Computed properties of Mn2FeCo3Si6 (C2/m)

This crystal was derived from MnCoSi2 (P4/mmm) by replacing 33.3% of the Mn by Fe in an ordered pattern.

The geometry is from PBEsol (our DFT code, 420 eV cutoff) under symmetry constraints. Values from the hybrid HSE06 (our DFT code), the machine-learned potential PET-OMat-S and r2SCAN (our DFT code) follow a separate relaxation.

Computing times, on virtual CPUs of a shared AMD EPYC server
Method | k-points | One run
PBEsol (our DFT code) | 8×8×6 | 84 s on 1 CPU
r2SCAN (our DFT code) | 8×8×6 | 86 s on 1 CPU
HSE06 (our DFT code) | 8×8×6 | 67 s on 8 CPUs
RPA@PBEsol (VASP) | n/a | not given
PET-OMat-S | n/a | under 1 s on 1 CPU
PBEsol+DMFT (w2dynamics) | 8×8×6 | not given
One run is the wall time to compute the 12-atom cell from scratch, at fixed geometry with those k-points, plus any analysis of its bands, orbitals and charges, which differs between methods. The RPA's time for a cell covers about twenty starts of its program, on the primitive cell and several k-meshes, which count as one run. DMFT's k-points and times are for primitive cells, which can have fewer atoms, and one run covers its bands and all the iterations of its loop.

The properties listed below are for a state with no moment on Co, Fe or Mn. The formation energy's elemental references include antiferromagnetic fcc Mn. HSE06 tends to make a metal's bands too wide and its moments too large, so a GGA is often nearer to measurement. The density of states is a broadened average over interpolated bands, and can be 20% or more from the value at the Fermi level itself.

data_Mn2FeCo3Si6
_symmetry_space_group_name_H-M 'C2/m'
_symmetry_Int_Tables_number 12
_cell_length_a 7.798
_cell_length_b 5.45
_cell_length_c 6.119
_cell_angle_alpha 90
_cell_angle_beta 107.11
_cell_angle_gamma 90
loop_
_atom_site_label
_atom_site_fract_x
_atom_site_fract_y
_atom_site_fract_z
Si1 0.25 0.25 0
Si2 0.0831 0.2509 0.3337
Fe1 0 0 0
Mn1 0.3315 0 0.3294
Co1 0.1663 0 0.6663
Co2 0 0.5 0

Property | PBEsol | HSE06 | PET-OMat-S | r2SCAN
Formation energy (eV/atom) | −0.585 | −0.023 | −0.473 | −0.313
Volume per atom (Å³) | 10.36 | 10.13 | 10.69 | 10.30
Bulk modulus (GPa) | 246 | n/a | 224 | 257
Density of states within 0.4 eV of E_F (states/eV per atom) | 0.50 | 0.16 | n/a | 0.42
Shear modulus (GPa) | 100 | n/a | 98 | 108
Debye temperature from elasticity (K) | 585 | n/a | 581 | 608

It has no band gap in PBEsol. It has none in HSE06 either. Dynamical mean-field theory (PBEsol+DMFT in w2dynamics; U = 7.3 eV and J = 0.88 eV on Co d; U = 6.6 eV and J = 0.82 eV on Fe d; U = 6 eV and J = 0.76 eV on Mn d) describes the paramagnet at 600 K. Such results depend on U and J. The paramagnet is a Fermi liquid. It has a mass enhancement of 1.3 and no large unscreened d moment.

At 0 K, PBEsol finds no imaginary vibration at the zone centre. Its PBEsol energy of mixing from MnCoSi2 and FeCoSi2 in the P4/mmm structure is −4 meV/atom. The RPA's numerical error is about 5 meV per atom in a crystal with a clear gap and 15 in one without (40 in a magnetic metal), or at times three times that, so it doesn't resolve smaller differences. Its formation energies count from magnetic elements whose own energies can be 0.1 to 0.2 eV per atom off. In RPA@PBEsol (VASP), at the PBEsol geometry and so with some strain energy, this crystal's formation energy from the elements is −0.295 eV/atom, and its energy of mixing from MnCoSi2 and FeCoSi2 in the P4/mmm structure is −5.8 meV/atom.